Triclinic PtPdSe3S from first principles

PtPdSe3S was derived from PtPdS4 (C2/m) by replacing 75% of the S by Se in an ordered pattern, then rearranging the Se and S atoms into a pattern of space group P-1.

Structure relaxed by r2SCAN+D3(BJ) in the program VASP. Also run on that structure: the hybrid HSE06+D3(BJ) (VASP). Relaxed separately: rev-vdW-DF2 (VASP).

Computing times, on virtual CPUs of a shared Intel Xeon server
Method | k-points | One run
r2SCAN+D3(BJ) (VASP) | 6×5×5 | not given
r2SCAN+D3(BJ) (GPAW) | 6×5×5 | 13 min on 8 CPUs
rev-vdW-DF2 (VASP) | 6×5×5 | not given
r2SCAN-L (VASP) | 6×5×5 | not given
HSE06+D3(BJ) (VASP) | 3×3×3 | not given
PBEsol+DMFT (w2dynamics) | 6×6×6 | not given
One run is the wall time to compute the 12-atom cell from scratch, at fixed geometry with those k-points, plus any analysis of its bands, orbitals and charges, which differs between methods. DMFT's k-points and times are for primitive cells, which can have fewer atoms, and one run covers its bands and all the iterations of its loop.

Spin-orbit coupling is left out of the properties listed below, though the crystal holds Pt. The formation energy's elemental references include the S8 molecule. The density of states is a broadened average over interpolated bands, and can be 20% or more from the value at the Fermi level itself.

The crystal is triclinic (P-1). Its primitive cell in fractional coordinates:
a, b, c = 6.032, 7.291, 7.281 Å; α, β, γ = 120.06°, 107.49°, 72.15°
Se 0.7625 0.875 0.6302
Se 0.7622 0.3757 0.6302
Se 0.2442 0.1268 0.3781
Se 0.2438 0.6275 0.3781
Se 0.2313 0.1284 0.8742
Se 0.775 0.3741 0.1341
S 0.2189 0.6295 0.8703
S 0.7875 0.873 0.138
Pd 0.0035 0.9954 0.0043
Pd 0.0029 0.5071 0.004
Pt 0.0012 0.0001 0.5002
Pt 0.0052 0.5025 0.508

In r2SCAN+D3(BJ) another ordering, of space group C2/m, lies 24 meV/atom lower.

Method | Band gap (eV) | Formation energy (eV/atom) | Volume per atom (Å³) | Density of states within 0.4 eV of E_F (states/eV per atom)
r2SCAN+D3(BJ) | 0.14 | −0.362 | 21.63 | n/a
HSE06+D3(BJ) | 0.39 | n/a | n/a | n/a
rev-vdW-DF2 | 0.00 | −0.310 | 21.71 | 0.26

Dynamical mean-field theory (PBEsol+DMFT in w2dynamics; U = 5.1 eV and J = 0.7 eV on Pd d; a static U of 3 eV on S p and 3 eV on Se p) describes the paramagnet at 600 K. Such results depend on U and J, and some true Mott insulators stay metals. The paramagnet is a semimetal, or has a gap too narrow to survive at this temperature. It has no large unscreened d moment.